Ca2Pd6Ge3 (P-62m)

The starting structure is a calculated one from the Alexandria database (agm003349486).

The geometry is from r2SCAN (our DFT code, 500 eV cutoff) under symmetry constraints. Single-point runs followed with the hybrid HSE06 (our DFT code). Values from PBEsol (our DFT code) and the machine-learned potential PET-OMAD-S follow a separate relaxation.

Computing times, on virtual CPUs of a shared AMD EPYC server
Method | k-points | One run
r2SCAN (our DFT code) | 5×5×8 | 1.8 min on 1 CPU
r2SCAN (VASP) | 5×5×8 | not given
PBEsol (our DFT code) | 5×5×8 | 64 s on 1 CPU
r2SCAN+SOC (our DFT code) | 5×5×8 | 2.5 min on 2 CPUs
HSE06 (our DFT code) | 5×5×8 | 1.7 min on 8 CPUs
PET-OMAD-S | n/a | under 1 s on 1 CPU
One run is the wall time to compute the 11-atom cell from scratch, at fixed geometry with those k-points, plus any analysis of its bands, orbitals and charges, which differs between methods.

HSE06 tends to make a metal's bands too wide and its moments too large, so a GGA is often nearer to measurement. The density of states is a broadened average over interpolated bands, and can be 20% or more from the value at the Fermi level itself.

data_Ca2Pd6Ge3
_symmetry_space_group_name_H-M 'P-62m'
_symmetry_Int_Tables_number 189
_cell_length_a 7.392
_cell_length_b 7.392
_cell_length_c 4.271
_cell_angle_alpha 90
_cell_angle_beta 90
_cell_angle_gamma 120
loop_
_atom_site_label
_atom_site_fract_x
_atom_site_fract_y
_atom_site_fract_z
Ca1 0.3333 0.6667 0
Ge1 0 0.3777 0.5
Pd1 0 0.2131 0
Pd2 0 0.7087 0.5

Property | r2SCAN | HSE06 | PBEsol | PET-OMAD-S
Formation energy (eV/atom) | −0.662 | n/a | −0.647 | −0.648
Volume per atom (Å³) | 18.37 | n/a | 17.88 | 17.91
Bulk modulus (GPa) | n/a | n/a | 108 | 106
Density of states within 0.4 eV of E_F (states/eV per atom) | 0.45 | 0.37 | 0.47 | n/a
Shear modulus (GPa) | n/a | n/a | 35 | 33
Debye temperature from elasticity (K) | n/a | n/a | 268 | 261
Highest phonon at Γ (cm⁻¹) | n/a | n/a | 245 | 244

It has no band gap in r2SCAN. It has none in HSE06 either.

At 0 K, PBEsol finds no imaginary vibration at the zone centre.